Relaxed structures: BaAu2InSn

Films of BaAu2InSn with (110) faces were cut to different thicknesses. Each has the bulk's composition, and bare surfaces. Indices refer to the conventional cell of the ordered crystal (Cmme). On the tetragonal axes of the simpler crystal in which In and Sn aren't told apart, (110) is of the type {100}. The in-plane lattice was held at the bulk's, and all atoms relaxed.

BaAu2InSn (P4/nmm), relaxed in PBEsol:
{"group": "P4/nmm", "origin": 2, "cell": {"a": 4.914, "c": 10.668}, "sites": [["Au", "2a", 0.25, 0.75, 0], ["Au", "2c", 0.25, 0.25, 0.6283], ["Ba", "2c", 0.25, 0.25, 0.247], ["In", "2c", 0.25, 0.25, 0.8835], ["Sn", "2b", 0.25, 0.75, 0.5]]}

The (110) surface of BaAu2InSn (P4/nmm), 4.9 Å film, relaxed in r2SCAN:
10
Lattice="10.7265 0 0 0 4.9774 0 0 0 15.439" pbc="T T F"
In 1.208 0.007 6.168
Sn 5.168 2.495 6.408
Ba 8.199 0.007 6.505
Au 0.022 2.495 6.683
Au 3.852 0.007 6.914
Au 6.875 2.495 8.525
Au 10.705 0.007 8.756
Ba 2.528 2.495 8.934
Sn 5.559 0.007 9.031
In 9.519 2.495 9.271

The (110) surface of BaAu2InSn (P4/nmm), 4.9 Å film, relaxed in PBEsol:
10
Lattice="10.6681 0 0 0 4.9138 0 0 0 15.439" pbc="T T F"
In 1.256 0.007 6.181
Sn 5.185 2.464 6.378
Ba 8.156 0.007 6.594
Au 0.055 2.464 6.741
Au 3.904 0.007 6.848
Au 6.764 2.464 8.591
Au 10.613 0.007 8.698
Ba 2.512 2.464 8.845
Sn 5.483 0.007 9.061
In 9.412 2.464 9.258

The (110) surface of BaAu2InSn (P4/nmm), 7.3 Å film, relaxed in r2SCAN:
15
Lattice="10.7265 0 0 0 4.9774 0 0 0 17.8779" pbc="T T F"
Sn 5.341 2.498 6.283
In 1.319 0.009 6.414
Ba 8.112 0.009 6.42
Au 4.053 0.009 6.617
Au 0.068 2.498 6.629
Sn 5.431 0.009 8.939
Au 10.588 0.009 8.939
Ba 2.658 2.498 8.939
Au 6.591 2.498 8.939
In 9.293 2.498 8.939
Au 0.068 2.498 11.249
Au 4.053 0.009 11.261
In 1.319 0.009 11.464
Ba 8.112 0.009 11.458
Sn 5.341 2.498 11.595

The (110) surface of BaAu2InSn (P4/nmm), 7.3 Å film, relaxed in PBEsol:
15
Lattice="10.6681 0 0 0 4.9138 0 0 0 17.8779" pbc="T T F"
Sn 5.362 2.466 6.288
In 1.343 0.009 6.496
Ba 8.06 0.009 6.475
Au 4.067 0.009 6.555
Au 0.094 2.466 6.742
Sn 5.311 0.009 8.939
Au 10.482 0.009 8.939
Ba 2.661 2.466 8.939
Au 6.487 2.466 8.939
In 9.157 2.466 8.939
Au 0.094 2.466 11.136
Au 4.067 0.009 11.323
In 1.343 0.009 11.382
Ba 8.06 0.009 11.403
Sn 5.362 2.466 11.59

The (110) surface of BaAu2InSn (P4/nmm), 9.8 Å film, relaxed in r2SCAN:
20
Lattice="10.7265 0 0 0 4.9774 0 0 0 20.3168" pbc="T T F"
In 1.244 0.013 6.102
Ba 8.099 0.012 6.523
Au 0.029 2.502 6.507
Sn 5.28 2.501 6.481
Au 3.946 0.012 6.749
Au 0.012 0.011 8.676
Ba 2.528 2.5 8.845
Au 6.816 2.5 8.897
Sn 5.459 0.011 9.012
In 9.546 2.5 9.048
In 1.18 0.012 11.269
Sn 5.267 2.5 11.305
Au 3.91 0.012 11.42
Ba 8.199 0.011 11.472
Au 10.714 2.5 11.641
Au 6.781 2.499 13.567
Sn 5.447 0.01 13.835
Au 10.697 0.01 13.81
Ba 2.628 2.499 13.793
In 9.483 2.498 14.215

The (110) surface of BaAu2InSn (P4/nmm), 9.8 Å film, relaxed in PBEsol:
20
Lattice="10.6681 0 0 0 4.9138 0 0 0 20.3168" pbc="T T F"
In 1.344 0.012 6.076
Sn 5.335 2.469 6.502
Ba 8.098 0.012 6.623
Au 0.125 2.469 6.635
Au 4.024 0.012 6.729
Au 0.054 0.011 8.58
Ba 2.567 2.468 8.803
Au 6.829 2.468 8.922
Sn 5.45 0.011 9.039
In 9.541 2.468 9.154
In 1.128 0.011 11.163
Sn 5.218 2.468 11.278
Au 3.839 0.011 11.395
Ba 8.101 0.011 11.514
Au 10.614 2.468 11.737
Au 6.644 2.467 13.588
Au 10.543 0.01 13.682
Ba 2.57 2.468 13.694
Sn 5.333 0.011 13.815
In 9.324 2.467 14.241
